Relaxed structures: Ga2B3N3As2

The amount of Ge in Ga2B3N3As2 was varied, by putting it in place of one As atom (3-fold site) in cells of 30 and 20 atoms. In each cell the atoms and the lattice relaxed.

Ga2B3N3As2 (Cm), relaxed in r2SCAN:
{"group": "Cm", "cell": {"a": 10.595, "b": 3.037, "c": 7.753, "beta": 119.81}, "sites": [["As", "2a", 0.0878, 0.5, 0.6848], ["As", "2a", 0.3645, 0, 0.799], ["B", "2a", 0.1996, 0, 0.8666], ["B", "2a", 0.3217, 0.5, 0.2103], ["B", "2a", 0.3651, 0, 0.5297], ["Ga", "2a", 0.0337, 0, 0.0331], ["Ga", "2a", 0.1036, 0.5, 0.3909], ["N", "2a", 0.2376, 0, 0.0866], ["N", "2a", 0.305, 0.5, 0.405], ["N", "2a", 0.4812, 0.5, 0.2441]]}

Ga2B3N3As2 (Cm), relaxed in PBEsol:
{"group": "Cm", "cell": {"a": 10.682, "b": 2.948, "c": 7.779, "beta": 119.58}, "sites": [["As", "2a", 0.1423, 0.5, 0.2089], ["As", "2a", 0.4144, 0, 0.3127], ["B", "2a", 0.1367, 0.5, 0.4768], ["B", "2a", 0.1782, 0, 0.7917], ["B", "2a", 0.3001, 0.5, 0.1295], ["Ga", "2a", 0.3948, 0, 0.6052], ["Ga", "2a", 0.463, 0.5, 0.963], ["N", "2a", 0.0199, 0, 0.7572], ["N", "2a", 0.1916, 0, 0.5946], ["N", "2a", 0.259, 0.5, 0.9104]]}

Ga2B3N3As2 (Cm), relaxed in HSE06:
{"group": "Cm", "cell": {"a": 10.571, "b": 3.013, "c": 7.745, "beta": 119.82}, "sites": [["As", "2a", 0.1375, 0.5, 0.2037], ["As", "2a", 0.4128, 0, 0.3137], ["B", "2a", 0.1355, 0.5, 0.4723], ["B", "2a", 0.1782, 0, 0.7903], ["B", "2a", 0.3003, 0.5, 0.1319], ["Ga", "2a", 0.3957, 0, 0.6075], ["Ga", "2a", 0.4658, 0.5, 0.9674], ["N", "2a", 0.0182, 0, 0.7563], ["N", "2a", 0.1945, 0, 0.595], ["N", "2a", 0.2614, 0.5, 0.9119]]}

Ge substituting for As (3-fold site) in Ga2B3N3As2 (Cm), 16.7% Ge, relaxed in r2SCAN:
30
Lattice="5.263 -4.5391 0.0242 5.263 4.5391 0.0242 -3.7975 0 6.7605" pbc="T T T"
Ga 5.498 -1.506 0.239
Ga 0.224 0 0.212
Ga 5.498 1.506 0.239
N 7.438 -1.531 0.645
N 2.157 0 0.583
N 7.438 1.531 0.645
B 2.577 -1.549 1.427
B 2.577 1.549 1.427
B 7.855 0 1.481
N 4.143 -1.518 1.653
N 9.419 0 1.701
N 4.143 1.518 1.653
Ga 4.872 -3.014 2.658
N 1.651 -1.533 2.745
Ga 4.813 0 2.7
N 1.651 1.533 2.745
Ga 4.872 3.014 2.658
N 6.944 0 2.785
B 1.837 -3.038 3.596
B 1.848 0 3.591
B 1.837 3.038 3.596
As 3.611 -3.013 4.656
Ge 3.592 0 4.681
As 3.611 3.013 4.656
As 0.79 -3.025 5.423
As 0.807 0 5.407
As 0.79 3.025 5.423
B 4.083 -1.51 5.916
B -1.185 0 5.865
B 4.083 1.51 5.916

Ge substituting for As (3-fold site) in Ga2B3N3As2 (Cm), 16.7% Ge, relaxed in PBEsol:
30
Lattice="5.2725 -4.4534 0.0311 5.2725 4.4534 0.0311 -3.7954 0 6.7723" pbc="T T T"
Ga 0.237 0 0.226
Ga 5.519 -1.479 0.256
Ga 5.519 1.479 0.256
N 2.184 0 0.607
N 7.47 -1.494 0.673
N 7.47 1.494 0.673
B 2.59 -1.506 1.428
B 2.59 1.506 1.428
B 7.872 0 1.48
N 4.15 -1.486 1.659
N 9.435 0 1.713
N 4.15 1.486 1.659
Ga 4.889 -2.957 2.692
Ga 4.835 0 2.732
Ga 4.889 2.957 2.692
N 1.679 -1.497 2.756
N 6.981 0 2.803
N 1.679 1.497 2.756
B 1.844 -2.978 3.575
B 1.857 0 3.565
B 1.844 2.978 3.575
As 3.594 -2.953 4.689
Ge 3.574 0 4.707
As 3.594 2.953 4.689
As 0.771 -2.972 5.395
As 0.797 0 5.381
As 0.771 2.972 5.395
B -1.185 0 5.9
B 4.092 -1.48 5.963
B 4.092 1.48 5.963

Ge substituting for As (3-fold site) in Ga2B3N3As2 (Cm), 16.7% Ge, relaxed in HSE06:
30
Lattice="5.2511 -4.5054 0.0238 5.2511 4.5054 0.0238 -3.7893 0 6.7544" pbc="T T T"
Ga 5.492 -1.492 0.238
Ga 0.229 0 0.213
Ga 5.492 1.492 0.238
N 2.157 0 0.592
N 7.427 -1.517 0.653
N 7.427 1.517 0.653
B 2.572 -1.531 1.423
B 2.572 1.531 1.423
B 7.837 0 1.472
N 4.138 -1.505 1.65
N 4.138 1.505 1.65
N 9.403 0 1.697
Ga 4.861 -2.991 2.662
N 1.652 -1.519 2.743
Ga 4.806 0 2.703
N 1.652 1.519 2.743
Ga 4.861 2.991 2.662
N 6.933 0 2.782
B 1.833 -3.013 3.581
B 1.84 0 3.571
B 1.833 3.013 3.581
As 3.592 -2.99 4.662
Ge 3.571 0 4.686
As 3.592 2.99 4.662
As 0.779 -3.004 5.402
As 0.793 0 5.383
As 0.779 3.004 5.402
B 4.071 -1.501 5.921
B -1.187 0 5.868
B 4.071 1.501 5.921

Ge substituting for As (3-fold site) in Ga2B3N3As2 (Cm), 25% Ge, relaxed in r2SCAN:
20
Lattice="-5.2533 1.5062 -0.0416 -0.0021 6.0168 -0.0044 -1.4826 -1.4986 -6.8245" pbc="T T T"
Ga -6.5 3.025 -6.657
Ga -6.507 0.003 -6.647
N -4.574 0.036 -6.24
N -4.565 3 -6.243
B -4.16 1.514 -5.42
B -4.158 4.49 -5.415
N -2.587 1.51 -5.197
N -2.595 4.511 -5.189
Ga -1.873 3.006 -4.191
Ga -1.905 0.008 -4.14
N -5.065 1.525 -4.096
N -5.082 4.494 -4.104
B -4.889 2.993 -3.255
B -4.879 6.043 -3.255
As -3.107 3.014 -2.175
Ge -3.134 6.021 -2.163
As -0.684 1.502 -1.371
As -0.683 4.52 -1.396
B -2.642 1.506 -0.902
B -2.64 4.523 -0.907

Ge substituting for As (3-fold site) in Ga2B3N3As2 (Cm), 25% Ge, relaxed in PBEsol:
20
Lattice="-5.2527 1.4847 -0.0429 -0.0004 5.9367 -0.0006 -1.4857 -1.4833 -6.8294" pbc="T T T"
Ga -6.495 2.981 -6.659
Ga -6.501 5.927 -6.649
N -4.559 0.018 -6.229
N -4.552 2.954 -6.232
B -4.157 1.494 -5.426
B -4.158 4.441 -5.427
N -2.591 1.487 -5.201
N -2.597 4.45 -5.192
Ga -1.869 2.964 -4.175
Ga -1.901 0.005 -4.128
N -5.05 1.499 -4.098
N -5.066 4.438 -4.101
B -4.891 2.956 -3.282
B -4.882 5.951 -3.287
As -3.127 2.969 -2.159
Ge -3.161 5.937 -2.148
As -0.697 1.478 -1.403
As -0.7 4.462 -1.431
B -2.646 1.481 -0.882
B -2.645 4.458 -0.884

Ge substituting for As (3-fold site) in Ga2B3N3As2 (Cm), 25% Ge, relaxed in HSE06:
20
Lattice="-5.2398 1.4946 -0.0435 -0.0011 5.974 -0.0023 -1.4821 -1.4905 -6.8234" pbc="T T T"
Ga -6.48 3 -6.659
Ga -6.487 5.97 -6.652
N -4.559 0.026 -6.229
N -4.552 2.975 -6.233
B -4.148 1.504 -5.42
B -4.148 4.465 -5.419
N -2.576 1.498 -5.198
N -2.584 4.478 -5.19
Ga -1.869 2.984 -4.181
Ga -1.897 0.006 -4.136
N -5.049 1.512 -4.096
N -5.065 4.464 -4.101
B -4.878 2.974 -3.267
B -4.872 5.993 -3.27
As -3.11 2.99 -2.163
Ge -3.139 5.976 -2.153
As -0.692 1.489 -1.387
As -0.693 4.488 -1.412
B -2.639 1.494 -0.891
B -2.637 4.486 -0.895
